Crystal record: Hf3ZrP4O2 (Amm2)

This crystal was derived from Zr2N2O (C2/m) by replacing 75% of the Zr by Hf in an ordered pattern, then replacing N by P.

VASP relaxed the cell in r2SCAN, with PBE PAW potentials (O, P, Zr_sv, Hf_pv), a 520 eV cutoff, Gaussian smearing of 0.1 eV. A copy was also relaxed with PBEsol (VASP) and the machine-learned potential MACE-MPA-0.

Computing times, on virtual CPUs of a shared Intel Xeon server
Method | k-points | One run
r2SCAN (VASP) | 6×5×6 | 3.3 min on 4 CPUs
PBEsol (VASP) | 6×5×6 | 3.1 min on 2 CPUs
rSCAN (VASP) | 6×5×6 | 7.2 min on 2 CPUs
HSE06 (VASP) | 6×6×6 | 29 min on 16 CPUs
N12-SX (VASP) | 3×3×3 | 5 min on 12 CPUs
MACE-MPA-0 | n/a | under 1 s on 1 CPU
One run is the wall time to compute the 10-atom cell from scratch, at fixed geometry with those k-points, plus any analysis of its bands, orbitals and charges, which differs between methods. HSE06 (VASP) takes its exact exchange from every second k-point along each axis.

The cell's proportions changed by 29% as it relaxed. A machine-learned potential finds that this structure, once disturbed, distorts and gains at least 27 meV per atom. The formation energy's elemental references include orthorhombic P. The density of states is a broadened average over interpolated bands, and can be 20% or more from the value at the Fermi level itself.

data_Hf3ZrP4O2
_symmetry_space_group_name_H-M 'Amm2'
_symmetry_Int_Tables_number 38
_cell_length_a 6.99
_cell_length_b 6.976
_cell_length_c 10.575
_cell_angle_alpha 90
_cell_angle_beta 90
_cell_angle_gamma 90
loop_
_atom_site_label
_atom_site_fract_x
_atom_site_fract_y
_atom_site_fract_z
P1 0.2484 0.2509 0.2487
O1 0 0 0.9997
O2 0.5 0 0.5028
Hf1 0 0 0.1799
Hf2 0.5 0 0.6826
Zr1 0.5 0 0.3207
Hf3 0 0 0.8195

At 0 K, MACE-MPA-0 finds it unstable, with imaginary vibration at the zone centre (down to 58i cm⁻¹).

Formation energy (eV/atom): r2SCAN gives −1.733, PBEsol gives −1.519, MACE-MPA-0 gives −1.571
Volume per atom (Å³): r2SCAN gives 25.78, PBEsol gives 25.25, MACE-MPA-0 gives 26.39
Density of states at E_F (states/eV per atom): r2SCAN gives 0.13, PBEsol gives 0.16

It has no band gap in r2SCAN, and the states at the Fermi level are mainly P p. It has none in HSE06 either.